Co3NiCu2Sn2 (Fmmm)

Co3NiCu2Sn2 was built from Ni2CuSn (P4/mmm) by replacing 75% of the Ni by Co in an ordered pattern.

The geometry is from PBEsol (420 eV cutoff) under symmetry constraints. Values from the machine-learned potential MACE-MPA-0 and r2SCAN follow a separate relaxation.

Computing times, on virtual CPUs of a shared AMD EPYC server
Method | k-points | One run
PBEsol | 10×10×10 | 2.5 min on 2 CPUs
r2SCAN | 10×10×10 | 1.7 min on 2 CPUs
MACE-MPA-0 | n/a | under 1 s on 1 CPU
One run is the wall time to compute the 8-atom cell from scratch, at fixed geometry with those k-points, plus any analysis of its bands, orbitals and charges, which differs between methods.

The density of states is a broadened average over interpolated bands, and can be 20% or more from the value at the Fermi level itself. Bulk Co3NiCu2Sn2 was computed with parallel spins. At its relaxed geometry under PBEsol, the lower of two antiparallel starts ends within 15 meV per magnetic atom, so the true order is left open.

The crystal is orthorhombic (Fmmm). Its primitive cell in POSCAR format:
Co3NiCu2Sn2
1.0
3.7735 0 3.53
0 3.7999 3.53
0 -3.7999 3.53
Co Ni Cu Sn
3 1 2 2
Direct
0 0.5 0
0 0 0.5
0.5 0 0
0.5 0.5 0.5
0 0 0
0 0.5 0.5
0.5 0 0.5
0.5 0.5 0

Property | PBEsol | MACE-MPA-0 | r2SCAN
Formation energy (eV/atom) | 0.023 | 0.062 | n/a
Spin moment per atom (μB) | 0.16 | n/a | 0.56
Volume per atom (Å³) | 12.65 | 13.19 | n/a
Bulk modulus (GPa) | 180 | 150 | n/a
Density of states within 0.4 eV of E_F (states/eV per atom) | 1.04 | n/a | 0.58
Shear modulus (GPa) | 74 | 62 | n/a
Debye temperature from elasticity (K) | 391 | 361 | n/a

It has no band gap in PBEsol, and the states at the Fermi level are mainly Co d.

At 0 K, PBEsol finds no imaginary vibration at the zone centre. In PBEsol it is unstable against its elements.